Orthorhombic HfZrNb2O8 from first principles

This crystal was derived from HfZrTi2O8 (Amm2; itself made from ZrO2 by substitution) by replacing Ti by Nb.

How was it computed?
The geometry is from r2SCAN (VASP, 520 eV cutoff) under symmetry constraints. Values from PBEsol (VASP) and the machine-learned potential MACE-MPA-0 follow a separate relaxation.

Computing times, on virtual CPUs of a shared Intel Xeon server
Method | k-points | One run
r2SCAN (VASP) | 10×6×6 | 4.5 min on 4 CPUs
PBEsol (VASP) | 10×6×6 | 2.8 min on 2 CPUs
SCAN (VASP) | 10×6×6 | 5.6 min on 4 CPUs
HSE06 (VASP) | 5×3×3 | 9.6 min on 16 CPUs
MACE-MPA-0 | n/a | under 1 s on 1 CPU
One run is the wall time to compute the 12-atom cell from scratch, at fixed geometry with those k-points, plus any analysis of its bands, orbitals and charges, which differs between methods.

The density of states is a broadened average over interpolated bands, and can be 20% or more from the value at the Fermi level itself.

What does the calculation predict?
Formation energy (eV/atom): r2SCAN gives −3.203, PBEsol gives −3.015, MACE-MPA-0 gives −3.005
Volume per atom (Å³): r2SCAN gives 10.83, PBEsol gives 10.61, MACE-MPA-0 gives 11.18
Density of states within 0.4 eV of E_F (states/eV per atom): r2SCAN gives 0.57, PBEsol gives 0.57

It has no band gap in r2SCAN, and the states at the Fermi level are mainly Nb d.

What is known of its stability?
At 0 K, MACE-MPA-0 finds it unstable against strain.

Where are the atoms?
Orthorhombic, Amm2 (No. 38), with a = 3.565 Å, b = 7.129 Å, c = 10.229 Å
O 2b (1/2, 0, 0.1533), 2b (1/2, 0, 0.3977), 4d (0, 0.254, 0.3462), 4d (0, 0.248, 0.1007), 2b (1/2, 0, 0.6544), 2b (1/2, 0, 0.9008)
Nb 4e (1/2, 0.249, 1/4)
Zr 2a (0, 0, 0.5009)
Hf 2a (0, 0, 0.9991)